Relaxed structures: CaSnCl4

Hydrostatic pressure was applied to CaSnCl4. The atoms and the lattice relaxed at each pressure.

CaSnCl4 (P4/nmm), at 1 GPa, relaxed in rev-vdW-DF2 (VASP):
{"group": "P4/nmm", "origin": 2, "cell": {"a": 5.266, "c": 10.624}, "sites": [["Ca", "2c", 0.25, 0.25, 0.6093], ["Cl", "2b", 0.25, 0.75, 0.5], ["Cl", "2c", 0.25, 0.25, 0.3327], ["Cl", "4f", 0.25, 0.75, 0.1654], ["Sn", "2c", 0.25, 0.25, 0.0894]]}

CaSnCl4 (P4/nmm), at 2 GPa, relaxed in rev-vdW-DF2 (VASP):
{"group": "P4/nmm", "origin": 2, "cell": {"a": 5.214, "c": 10.476}, "sites": [["Ca", "2c", 0.25, 0.25, 0.6137], ["Cl", "2b", 0.25, 0.75, 0.5], ["Cl", "2c", 0.25, 0.25, 0.3308], ["Cl", "4f", 0.25, 0.75, 0.165], ["Sn", "2c", 0.25, 0.25, 0.0842]]}

CaSnCl4 (P4/nmm), at 3 GPa, relaxed in rev-vdW-DF2 (VASP):
{"group": "P4/nmm", "origin": 2, "cell": {"a": 5.169, "c": 10.362}, "sites": [["Ca", "2c", 0.25, 0.25, 0.6172], ["Cl", "2b", 0.25, 0.75, 0.5], ["Cl", "2c", 0.25, 0.25, 0.3294], ["Cl", "4f", 0.25, 0.75, 0.1649], ["Sn", "2c", 0.25, 0.25, 0.0803]]}

CaSnCl4 (P4/nmm), at 4 GPa, relaxed in rev-vdW-DF2 (VASP):
{"group": "P4/nmm", "origin": 2, "cell": {"a": 5.129, "c": 10.262}, "sites": [["Ca", "2c", 0.25, 0.25, 0.6201], ["Cl", "2b", 0.25, 0.75, 0.5], ["Cl", "2c", 0.25, 0.25, 0.3282], ["Cl", "4f", 0.25, 0.75, 0.1648], ["Sn", "2c", 0.25, 0.25, 0.0767]]}
